Monoclinic WCSi2O8 from first principles

This crystal was modelled from SnGeSi2O8 (C2; itself made from SiO2 by substitution) by replacing Ge by C, then replacing Sn by W.

PBE: plane-wave DFT (VASP), gave the structure
PBE0@PBE: hybrid DFT (GPAW), at the PBE geometry
MACE-MPA-0: machine-learned potential, relaxed for itself

Computing times, on virtual CPUs of a shared server
Method | k-points | One run
PBE (VASP) | 6×6×4 | not given
SCAN (VASP) | 6×6×4 | not given
PBE0@PBE (GPAW) | 3×3×2 | 2.8 min on 2 CPUs
MACE-MPA-0 | n/a | under 1 s on 1 CPU
One run is the wall time to compute the 12-atom cell from scratch, at fixed geometry with those k-points, plus any analysis of its bands, orbitals and charges, which differs between methods.

An atom moved by 1.3 Å as the cell relaxed, so its bonds may not be those that it was built with. The cell's proportions changed by 31% as it relaxed. Spin-orbit coupling is left out of the properties listed below, though the crystal holds W. The formation energy's elemental references include diamond-cubic C.

The crystal is monoclinic (C2). Its primitive cell in POSCAR format:
WCSi2O8
1.0
0.0565 -3.7466 2.8425
0.0565 -3.7466 -2.8425
7.8027 -0.1042 0
O Si C W
8 2 1 1
Direct
0.3927 0.9362 0.3176
0.823 0.091 0.8613
0.0638 0.6073 0.6824
0.4319 0.2745 0.0406
0.909 0.177 0.1387
0.1457 0.4979 0.3385
0.7255 0.5681 0.9594
0.5021 0.8543 0.6615
0.7743 0.7758 0.7953
0.2242 0.2257 0.2047
0.7242 0.2758 0
0.2837 0.7163 0.5

At 0 K, MACE-MPA-0 finds no imaginary vibration in a supercell of 48 atoms.

Property | Method and value
Band gap (eV) | PBE gives 1.18, PBE0@PBE gives 3.36
Formation energy (eV/atom) | PBE gives −1.900
Volume per atom (Å³) | PBE gives 13.85, MACE-MPA-0 gives 13.61
Bulk modulus (GPa) | MACE-MPA-0 gives 38

In PBE the gap is indirect; the valence edge is mainly W d; the conduction edge is mainly W d. Local-orbital LDA in the program SIESTA disagrees on the volume per atom, giving 11.73 Å³.